Relaxed structures: KB2TaO6

One point defect at a time was put into KB2TaO6: B vacancy; O vacancy (site 3 of 4); K vacancy. The perfect cell has 40 atoms. Its lattice was held, and the atoms relaxed.

KB2TaO6 (Pmn21), relaxed in r2SCAN:
{"group": "Pmn2_1", "cell": {"a": 7.429, "b": 3.91, "c": 9.285}, "sites": [["B", "4b", 0.1661, 0.5153, 0.6874], ["K", "2a", 0, 0.027, 0.0066], ["O", "2a", 0, 0.5426, 0.7579], ["O", "2a", 0, 0.8416, 0.3991], ["O", "4b", 0.1833, 0.3618, 0.5575], ["O", "4b", 0.191, 0.341, 0.2544], ["Ta", "2a", 0, 0.3126, 0.3988]]}

KB2TaO6 (Pmn21), relaxed in PBEsol:
{"group": "Pmn2_1", "cell": {"a": 7.473, "b": 3.914, "c": 9.295}, "sites": [["B", "4b", 0.1651, 0.5179, 0.687], ["K", "2a", 0, 0.9986, 0.0131], ["O", "2a", 0, 0.5512, 0.7577], ["O", "2a", 0, 0.8447, 0.397], ["O", "4b", 0.1814, 0.3649, 0.5565], ["O", "4b", 0.1905, 0.3456, 0.2543], ["Ta", "2a", 0, 0.3169, 0.3978]]}

KB2TaO6 (Pmn21), relaxed in r2SCAN+D3(BJ)-ATM:
{"group": "Pmn2_1", "cell": {"a": 7.405, "b": 3.904, "c": 9.219}, "sites": [["B", "4b", 0.1664, 0.5148, 0.6878], ["K", "2a", 0, 0.0302, 0.0047], ["O", "2a", 0, 0.541, 0.7592], ["O", "2a", 0, 0.8337, 0.3993], ["O", "4b", 0.184, 0.3554, 0.5583], ["O", "4b", 0.1914, 0.3334, 0.2535], ["Ta", "2a", 0, 0.3052, 0.3988]]}

A neutral B vacancy in KB2TaO6 (Pmn21), 40-atom cell, spin-polarized, relaxed in r2SCAN:
39
Lattice="0 -7.8205 0 7.4293 -3.9103 0 0 3.9103 9.2848" pbc="T T T"
K 7.379 -7.893 0.107
O 2.022 -6.068 0.146
K 7.001 -4.023 0.104
O 2.385 -2.512 0.359
O 5.062 -9.968 0.646
O 4.276 -6.668 1.18
B 2.098 -5.868 1.468
B 2.285 -1.932 1.585
B 4.746 -1.841 1.926
O 1.091 -1.483 2.015
O 3.341 -6.365 2.09
O 1.235 -5.288 2.285
O 3.424 -1.792 2.387
O 5.788 -4.968 2.469
O 5.697 -9.347 2.825
Ta 7.231 -5.204 3.525
O 7.254 -7.301 3.674
O 0.112 0.592 3.762
Ta 7.351 -9.166 3.862
K 3.885 -3.885 4.388
K 3.85 -7.859 4.597
O 1.516 -1.514 4.841
O 6.139 -5.333 5.233
O 1.437 -5.237 5.19
O 6.172 -1.555 5.502
B 1.479 -1.974 6.073
B 1.501 -5.923 6.355
B 6.464 -5.893 6.414
O 2.692 -2.292 6.706
B 6.475 -2.077 6.713
O 2.679 1.388 6.815
O 0.343 -2.185 6.853
O 0.365 1.664 7.139
O 5.495 -6.299 7.286
O 5.536 -2.481 7.627
Ta 3.675 -2.494 8.281
O 3.669 -4.341 8.352
Ta 3.888 1.363 8.359
O 4.035 -0.501 8.516

A neutral B vacancy in KB2TaO6 (Pmn21), 40-atom cell, spin-polarized, relaxed in PBEsol:
39
Lattice="0 -7.8284 0 7.4729 -3.9142 0 0 3.9142 9.2953" pbc="T T T"
K 0.046 -4.024 0.006
O 2.036 -6.064 0.132
K 6.974 -4.039 0.171
O 2.401 -2.454 0.347
O 5.077 -9.966 0.654
O 4.303 -6.609 1.147
B 2.109 -5.894 1.467
B 2.305 -1.915 1.592
B 4.761 -1.838 1.937
O 1.106 -1.482 2.044
O 3.353 -6.322 2.082
O 1.192 -5.363 2.278
O 3.44 -1.798 2.408
O 5.836 -4.991 2.466
O 5.718 -9.37 2.845
Ta 7.289 -5.255 3.542
O 7.318 -7.326 3.656
Ta 7.384 -9.198 3.849
O 0.05 0.555 3.78
K 3.925 -4.016 4.343
K 3.85 -0.12 4.63
O 1.503 -1.513 4.865
O 6.179 -5.401 5.226
O 1.44 -5.288 5.154
O 6.228 -1.535 5.505
B 1.486 -1.956 6.116
B 1.509 -5.933 6.348
B 6.508 -5.91 6.434
O 2.701 -2.252 6.746
B 6.525 -2.048 6.725
O 2.7 1.42 6.82
O 0.343 -2.156 6.898
O 0.376 1.67 7.142
O 5.533 -6.294 7.309
O 5.581 -2.416 7.652
O 3.734 -4.322 8.33
Ta 3.719 -2.462 8.321
Ta 3.913 1.409 8.362
O 4.036 -0.461 8.516

A neutral B vacancy in KB2TaO6 (Pmn21), 40-atom cell, spin-polarized, relaxed in r2SCAN+D3(BJ)-ATM:
39
Lattice="0 -7.8072 0 7.4049 -3.9036 0 0 3.9036 9.2193" pbc="T T T"
K 7.326 -7.865 0.148
K 7.016 -4.001 0.061
O 2.008 -6.06 0.158
O 2.382 -2.577 0.369
O 5.056 -9.968 0.632
O 4.263 -6.672 1.188
B 2.101 -5.83 1.474
B 2.28 -1.953 1.573
B 4.738 -1.835 1.906
O 1.088 -1.482 1.981
O 3.338 -6.343 2.098
O 1.263 -5.209 2.287
O 5.767 -4.925 2.429
O 3.419 -1.791 2.37
O 5.69 -9.293 2.791
Ta 7.208 -5.156 3.489
O 7.214 -7.252 3.671
O 0.138 0.628 3.705
Ta 7.332 -9.116 3.844
K 3.848 -3.88 4.352
K 3.85 -7.844 4.567
O 1.517 -1.48 4.801
O 6.122 -5.255 5.2
O 1.428 -5.196 5.181
O 6.142 -1.564 5.47
B 1.475 -1.966 6.022
B 1.491 1.884 6.321
B 6.438 -5.863 6.36
O 2.681 -2.316 6.647
B 6.444 -2.108 6.67
O 0.337 -2.183 6.798
O 2.663 1.343 6.756
O 0.357 1.64 7.103
O 5.465 -6.303 7.207
O 5.508 -2.548 7.569
Ta 3.652 -2.527 8.226
O 3.614 -4.372 8.308
Ta 3.874 1.32 8.296
O 4.045 -0.54 8.446

A neutral O vacancy (site 3 of 4) in KB2TaO6 (Pmn21), 40-atom cell, relaxed in r2SCAN:
39
Lattice="0 -7.8205 0 7.4293 -3.9103 0 0 3.9103 9.2848" pbc="T T T"
K 7.259 -3.816 0.045
K 7.265 -7.601 0.331
O 2.222 -6.41 0.301
O 2.305 -2.139 0.302
O 4.982 -2.332 0.764
B 2.2 -5.97 1.587
B 4.596 -5.946 1.558
B 2.237 -1.736 1.588
B 4.666 -1.775 1.95
O 1.039 -1.384 2.112
O 1.015 -5.65 2.166
O 3.393 -5.818 2.302
O 5.715 -5.718 2.311
O 3.355 -1.658 2.41
O 5.608 -9.099 2.775
Ta 7.21 -5.357 3.606
O 0.063 -3.515 3.638
O 6.952 -3.522 3.648
Ta 7.297 -9.263 3.738
K 3.826 -7.845 4.705
K 3.77 -4.038 4.669
O 1.43 -5.664 4.935
O 1.337 -1.448 4.92
O 6.081 -5.678 5.237
O 6.232 -1.486 5.45
B 1.478 -1.975 6.171
B 1.542 -5.938 6.258
B 6.448 -6.113 6.471
O 2.694 -2.255 6.733
B 6.55 -1.889 6.7
O 2.776 -6.143 6.774
O 0.334 -2.274 6.919
O 0.44 1.801 7.1
O 5.519 -6.524 7.366
O 5.623 -2.097 7.669
O 4.092 -4.267 8.352
Ta 3.851 -2.439 8.424
Ta 3.871 1.44 8.39
O 3.678 -0.384 8.491

A neutral O vacancy (site 3 of 4) in KB2TaO6 (Pmn21), 40-atom cell, relaxed in PBEsol:
39
Lattice="0 -7.8284 0 7.4729 -3.9142 0 0 3.9142 9.2953" pbc="T T T"
K 7.312 -11.542 0.076
O 2.236 -6.344 0.291
O 2.334 -2.197 0.296
K 7.296 -7.51 0.399
O 5.003 -2.318 0.754
B 4.618 -5.922 1.549
B 2.223 -5.917 1.586
B 2.252 -1.769 1.577
B 4.68 -1.786 1.954
O 1.034 -1.445 2.087
O 1.035 -5.618 2.182
O 3.422 -5.765 2.298
O 5.745 -5.704 2.302
O 3.364 -1.647 2.405
O 5.629 -9.172 2.808
Ta 7.254 -5.386 3.59
O 0 -3.528 3.632
O 7.059 -3.533 3.621
Ta 7.334 -9.295 3.747
K 3.78 -4.145 4.718
K 3.843 -0.151 4.768
O 1.348 -1.5 4.894
O 1.422 -5.647 4.955
O 6.137 -5.649 5.231
O 6.275 -1.532 5.458
B 1.486 -1.993 6.163
B 1.541 -5.943 6.277
B 6.5 -6.082 6.47
O 2.709 -2.243 6.74
B 6.594 -1.928 6.715
O 2.785 -6.156 6.78
O 0.342 -2.28 6.92
O 0.442 1.79 7.128
O 5.557 -6.448 7.374
O 5.652 -2.161 7.672
O 4.052 -4.267 8.374
Ta 3.869 -2.425 8.423
Ta 3.902 1.46 8.389
O 3.773 -0.382 8.454

A neutral O vacancy (site 3 of 4) in KB2TaO6 (Pmn21), 40-atom cell, relaxed in r2SCAN+D3(BJ)-ATM:
39
Lattice="0 -7.8072 0 7.4049 -3.9036 0 0 3.9036 9.2193" pbc="T T T"
K 7.231 -3.841 0.036
K 7.245 -7.608 0.301
O 2.217 -6.467 0.304
O 2.291 -2.135 0.312
O 4.968 -2.371 0.777
B 4.582 -5.947 1.545
B 2.191 -5.986 1.574
B 2.231 -1.717 1.593
B 4.658 -1.769 1.941
O 1.007 -5.629 2.131
O 1.047 -1.317 2.111
O 3.379 -5.827 2.293
O 5.7 -5.691 2.288
O 3.35 -1.667 2.416
O 5.598 -9.014 2.726
Ta 7.18 -5.306 3.589
O 0.098 -3.47 3.608
O 6.89 -3.477 3.628
Ta 7.277 -9.205 3.702
K 3.748 -4.016 4.601
K 3.814 -7.805 4.665
O 1.434 -5.643 4.888
O 1.324 -1.39 4.907
O 6.049 -5.662 5.209
O 6.216 -1.432 5.412
B 1.47 -1.967 6.135
B 1.543 -5.931 6.207
B 6.42 -6.127 6.43
O 2.773 -6.149 6.721
O 2.688 -2.278 6.675
B 6.53 -1.869 6.651
O 0.33 -2.288 6.879
O 0.44 1.792 7.047
O 5.497 -6.581 7.312
O 5.604 -2.089 7.616
O 4.114 -4.294 8.292
Ta 3.854 1.4 8.341
Ta 3.842 -2.473 8.363
O 3.628 -0.416 8.451

A neutral K vacancy in KB2TaO6 (Pmn21), 40-atom cell, spin-polarized, relaxed in r2SCAN:
39
Lattice="0 -7.8205 0 7.4293 -3.9103 0 0 3.9103 9.2848" pbc="T T T"
K 7.326 -7.903 0.089
K 0.104 -0.082 0.089
O 2.356 -2.663 0.453
O 5.073 -2.663 0.453
O 2.353 -6.196 0.57
O 5.076 -6.196 0.57
B 2.49 -2.107 1.684
B 4.939 -2.107 1.684
B 2.48 -5.536 1.752
B 4.949 -5.536 1.752
O 6.04 -9.442 2.313
O 3.715 -5.264 2.322
O 3.715 -1.985 2.323
O 1.39 -1.621 2.313
O 1.384 -5.066 2.405
O 6.046 -5.066 2.405
Ta 7.35 -9.084 3.705
O 7.096 -7.241 3.695
Ta 0.08 -1.263 3.705
O 0.333 0.579 3.695
K 3.715 -3.689 4.705
O 1.391 -1.796 5.111
O 6.038 -1.796 5.111
O 1.205 -5.094 5.229
O 6.225 -5.094 5.229
B 6.249 -5.775 6.399
B 1.25 -2.201 6.392
B 6.179 -2.201 6.392
B 1.18 2.046 6.399
O 5.124 -6.213 6.989
O 2.305 1.608 6.989
O 2.284 -2.733 7.091
O 5.145 -2.733 7.091
O 0.023 -2.143 7.06
O 7.406 -2.143 7.06
O 3.715 -0.611 8.1
Ta 3.715 1.228 8.246
Ta 3.715 -2.665 8.42
O 3.715 -4.503 8.641

A neutral K vacancy in KB2TaO6 (Pmn21), 40-atom cell, spin-polarized, relaxed in PBEsol:
39
Lattice="0 -7.8284 0 7.4729 -3.9142 0 0 3.9142 9.2953" pbc="T T T"
K 0.089 -7.78 0.163
K 7.384 -7.78 0.163
O 2.382 -2.638 0.453
O 5.091 -2.638 0.453
O 2.383 -6.225 0.566
O 5.09 -6.225 0.566
B 2.504 -5.558 1.748
B 4.969 -5.558 1.748
B 2.512 -2.088 1.691
B 4.961 -2.088 1.691
O 6.074 -9.451 2.323
O 3.736 -5.265 2.323
O 3.736 -1.956 2.337
O 1.399 -1.622 2.323
O 1.393 -5.111 2.401
O 6.08 -5.111 2.401
Ta 7.404 -9.116 3.704
O 7.174 -7.267 3.678
Ta 0.069 -1.288 3.704
O 0.299 0.562 3.678
K 3.736 -3.681 4.709
O 1.382 -1.794 5.111
O 6.091 -1.794 5.111
O 1.22 -5.14 5.223
O 6.253 -5.14 5.223
B 6.285 -5.812 6.403
B 1.246 -2.202 6.395
B 6.226 -2.202 6.395
B 1.188 2.016 6.403
O 5.154 -6.244 7.001
O 2.319 1.584 7.001
O 2.302 -2.701 7.094
O 5.171 -2.701 7.094
O 0.017 -2.177 7.066
O 7.456 -2.177 7.066
O 3.736 -0.61 8.141
Ta 3.736 1.239 8.255
Ta 3.736 -2.661 8.416
O 3.736 -4.509 8.599

A neutral K vacancy in KB2TaO6 (Pmn21), 40-atom cell, spin-polarized, relaxed in r2SCAN+D3(BJ)-ATM:
39
Lattice="0 -7.8072 0 7.4049 -3.9036 0 0 3.9036 9.2193" pbc="T T T"
K 7.297 -7.897 0.074
K 0.108 -0.09 0.074
O 2.344 -2.697 0.447
O 5.061 -2.697 0.447
O 2.341 -6.201 0.581
O 5.064 -6.201 0.581
B 2.469 -5.517 1.748
B 4.935 -5.517 1.748
B 2.48 -2.114 1.665
B 4.925 -2.114 1.665
O 6.021 -9.407 2.278
O 3.702 -5.248 2.32
O 3.702 -1.99 2.305
O 1.384 -1.6 2.278
O 1.377 -5.018 2.386
O 6.028 -5.018 2.386
Ta 7.315 -9.036 3.679
O 7.055 -7.196 3.672
Ta 0.09 -1.229 3.679
O 0.35 0.611 3.672
K 3.702 -3.675 4.671
O 1.399 -1.778 5.078
O 6.006 -1.778 5.078
O 1.193 -5.047 5.203
O 6.212 -5.047 5.203
B 6.232 -5.756 6.356
B 1.251 -2.201 6.352
B 6.154 -2.201 6.352
B 1.173 2.051 6.356
O 5.108 -6.226 6.92
O 2.297 1.581 6.92
O 2.272 -2.766 7.044
O 5.132 -2.766 7.044
O 0.026 -2.13 7.022
O 7.378 -2.13 7.022
O 3.702 -0.644 8.024
Ta 3.702 1.191 8.177
Ta 3.702 -2.694 8.373
O 3.702 -4.529 8.594
